Relaxed structures: CdZn5S5Se

One point defect at a time was put into CdZn5S5Se: S vacancy (site 1 of 5); S vacancy (site 2 of 5); Zn vacancy (site 1 of 5). The perfect cell has 36 atoms. Its lattice was held, and the atoms relaxed.

A neutral S vacancy (site 1 of 5) in CdZn5S5Se (Cm), 36-atom cell, relaxed in r2SCAN:
35
Lattice="-1.8033 -3.8794 7.6171 -8.5045 -5.8191 0.0144 8.5045 -5.8191 -0.0144" pbc="T T T"
Zn -0.123 -3.869 0.057
S 4.073 -5.862 1.038
S -4.421 -7.721 1.142
Zn 5.299 -7.897 1.166
Zn -3.183 -5.697 1.211
Zn -3.142 -9.713 1.3
S 0.864 -11.674 2.19
S 0.861 -7.73 2.162
S 0.908 -3.871 2.198
Zn 2.249 -5.803 2.513
Zn -6.25 -7.768 2.64
Zn 1.911 -9.7 2.724
S 6.243 -7.814 3.337
S -2.199 -9.727 3.441
S -2.242 -5.735 3.377
Zn -1.003 -7.716 3.629
Zn -0.94 -11.713 3.737
Zn -0.863 -3.842 3.767
S 3.274 -9.705 4.563
S 3.277 -5.808 4.63
S -5.313 -7.761 4.791
Zn -3.965 -9.652 5.008
Zn 4.546 -7.746 4.973
Zn -3.968 -5.879 4.982
Se -0.219 -7.733 5.934
Se -0.069 -11.85 6.027
Se -8.552 -9.503 6.083
Cd 1.386 -9.737 6.293
Cd 1.432 -5.777 6.364
Cd -6.64 -7.758 7.241
S -3.256 -13.585 7.271
S -3.213 -9.693 7.281
S -3.221 -5.813 7.258
Zn -1.915 -11.65 7.582
Zn 6.596 -9.693 7.594

A neutral S vacancy (site 1 of 5) in CdZn5S5Se (Cm), 36-atom cell, relaxed in PBEsol:
35
Lattice="-1.7903 -3.853 7.5648 -8.4514 -5.7795 0.0124 8.4514 -5.7795 -0.0124" pbc="T T T"
Zn -0.124 -3.845 0.06
S 4.043 -5.823 1.022
S -4.396 -7.667 1.136
Zn 5.263 -7.839 1.16
Zn -3.174 -5.648 1.202
Zn -3.125 -9.648 1.288
S 0.86 -7.676 2.142
S 0.863 -11.596 2.172
S 0.903 -3.846 2.184
Zn 2.234 -5.766 2.496
Zn -6.215 -7.715 2.623
Zn 1.936 -9.634 2.674
S 6.204 -7.759 3.317
S -2.187 -9.662 3.42
S -2.229 -5.696 3.354
Zn -0.992 -7.666 3.597
Zn -0.928 -11.63 3.708
Zn -0.858 -3.818 3.74
S 3.258 -9.64 4.536
S 3.252 -5.767 4.604
S -5.293 -7.709 4.772
Zn 4.517 -7.693 4.945
Zn -3.944 -5.84 4.95
Zn -3.943 -9.586 4.976
Se -0.215 -7.679 5.893
Se -0.057 -11.789 5.989
Se -8.489 -9.423 6.044
Cd 1.375 -9.675 6.238
Cd 1.421 -5.735 6.325
S -3.231 -13.493 7.222
S -3.195 -9.627 7.232
Cd -6.596 -7.707 7.197
S -3.2 -5.776 7.208
Zn -1.9 -11.569 7.533
Zn 6.557 -9.63 7.548

A neutral S vacancy (site 2 of 5) in CdZn5S5Se (Cm), 36-atom cell, relaxed in r2SCAN:
35
Lattice="-1.8033 -3.8794 7.6171 -8.5045 -5.8191 0.0144 8.5045 -5.8191 -0.0144" pbc="T T T"
Zn 8.373 -5.806 0.009
Zn -0.089 -3.905 0.023
Zn -0.096 -7.747 0.053
S 4.072 -5.794 1.041
S -4.318 -7.656 1.203
S -4.347 -3.996 1.172
Zn -3.14 -9.679 1.352
Zn 5.289 -7.772 1.36
Zn -2.753 -5.814 1.776
S 0.898 -11.645 2.166
S 0.918 -7.738 2.19
S 0.906 -3.892 2.169
Zn 2.232 -9.711 2.502
Zn -6.265 -7.756 2.523
Zn 2.254 -5.808 2.515
S 6.323 -7.853 3.427
S -2.146 -9.612 3.454
Zn -1.076 -7.375 3.483
Zn -1.106 -4.283 3.457
Zn -0.926 -11.657 3.664
S 3.273 -9.676 4.65
S 3.312 -5.809 4.648
S -5.231 -7.792 4.68
Zn 4.619 -7.739 5.033
Zn -3.863 -9.714 5.057
Zn -4.363 -5.821 5.406
Se -0.263 -7.613 5.842
Se -0.308 -3.963 5.828
Se -0.152 -11.692 5.976
Cd 1.333 -9.598 6.304
Cd -7.083 -7.916 6.437
Cd 1.511 -5.753 6.443
S -3.227 -13.564 7.327
S -3.203 -9.701 7.347
S -3.254 -5.829 7.395

A neutral S vacancy (site 2 of 5) in CdZn5S5Se (Cm), 36-atom cell, relaxed in PBEsol:
35
Lattice="-1.7903 -3.853 7.5648 -8.4514 -5.7795 0.0124 8.4514 -5.7795 -0.0124" pbc="T T T"
Zn 8.323 -5.767 0.012
Zn -0.084 -3.879 0.025
Zn -0.096 -7.694 0.059
S 4.046 -5.755 1.032
S -4.29 -7.601 1.194
S -4.319 -3.975 1.162
Zn -3.119 -9.614 1.345
Zn 5.256 -7.72 1.35
Zn -2.744 -5.777 1.754
S 0.892 -11.566 2.152
S 0.91 -7.684 2.181
S 0.898 -3.868 2.159
Zn 2.214 -9.644 2.486
Zn -6.23 -7.705 2.505
Zn 2.24 -5.769 2.5
S -2.125 -9.537 3.436
S 6.289 -7.811 3.407
Zn -1.104 -4.273 3.427
Zn -1.078 -7.301 3.454
Zn -0.921 -11.579 3.639
S 3.25 -9.604 4.617
S -5.199 -7.745 4.644
S 3.292 -5.769 4.619
Zn -3.837 -9.648 5.023
Zn 4.592 -7.686 5.002
Zn -4.33 -5.781 5.363
Se -0.255 -7.556 5.799
Se -0.303 -3.934 5.782
Se -0.146 -11.617 5.939
Cd 1.329 -9.534 6.26
Cd -7.029 -7.863 6.39
Cd 1.506 -5.708 6.401
S -3.204 -13.471 7.279
S -3.183 -9.635 7.3
S -3.227 -5.79 7.346

A neutral Zn vacancy (site 1 of 5) in CdZn5S5Se (Cm), 36-atom cell, relaxed in r2SCAN:
35
Lattice="-1.8033 -3.8794 7.6171 -8.5045 -5.8191 0.0144 8.5045 -5.8191 -0.0144" pbc="T T T"
Zn -0.177 -7.729 0.099
Zn 8.336 -5.852 0.075
S -4.429 -7.757 1.085
S 4.068 -5.817 1.08
S -4.412 -3.879 1.116
Zn -3.146 -9.696 1.319
Zn 5.409 -7.752 1.25
Zn -3.086 -5.824 1.27
S 0.918 -11.644 2.207
S 0.892 -7.754 2.232
S 0.963 -3.878 2.245
Zn 2.222 -9.691 2.524
Zn 2.214 -5.781 2.547
Zn -6.273 -7.805 2.567
S 6.307 -7.766 3.424
S -2.206 -5.811 3.443
S -2.205 -9.704 3.454
Zn -0.872 -3.888 3.61
Zn -0.915 -11.642 3.672
Zn -0.902 -7.754 3.769
S 3.256 -9.68 4.651
S -5.166 -7.75 4.658
S 3.277 -5.849 4.664
Zn 4.58 -7.769 5.027
Zn -3.926 -9.725 5.093
Zn -3.916 -5.785 5.087
Se -0.195 -11.634 6.009
Se -0.208 -3.888 5.989
Se -0.487 -7.749 6.161
Cd 1.388 -9.555 6.336
Cd 1.394 -5.948 6.33
Cd -6.986 -7.772 6.358
S -3.22 -13.581 7.324
S -3.221 -9.724 7.298
S -3.227 -5.785 7.297

A neutral Zn vacancy (site 1 of 5) in CdZn5S5Se (Cm), 36-atom cell, relaxed in PBEsol:
35
Lattice="-1.7903 -3.853 7.5648 -8.4514 -5.7795 0.0124 8.4514 -5.7795 -0.0124" pbc="T T T"
Zn -0.176 -7.673 0.105
Zn 8.285 -5.814 0.073
S -4.4 -7.702 1.07
S 4.045 -5.779 1.069
S -4.382 -3.852 1.107
Zn 5.383 -7.698 1.232
Zn -3.125 -9.63 1.307
Zn -3.059 -5.785 1.252
S 0.917 -11.567 2.188
S 0.884 -7.699 2.226
S 0.951 -3.852 2.189
Zn 2.207 -9.623 2.509
Zn -6.233 -7.756 2.546
Zn 2.2 -5.74 2.53
S -2.192 -9.638 3.434
S 6.269 -7.715 3.4
S -2.194 -5.772 3.42
Zn -0.906 -11.563 3.646
Zn -0.858 -3.863 3.576
Zn -0.896 -7.7 3.762
S 3.228 -9.612 4.627
S -5.133 -7.699 4.624
S 3.25 -5.809 4.637
Zn 4.551 -7.716 4.995
Zn -3.904 -9.665 5.065
Zn -3.895 -5.741 5.056
Se -0.198 -3.866 5.941
Se -0.187 -11.553 5.972
Se -0.528 -7.696 6.161
Cd 1.368 -9.47 6.294
Cd -6.939 -7.72 6.315
Cd 1.376 -5.928 6.286
S -3.17 -9.628 7.25
S -3.177 -5.775 7.245
S -3.194 -13.487 7.272
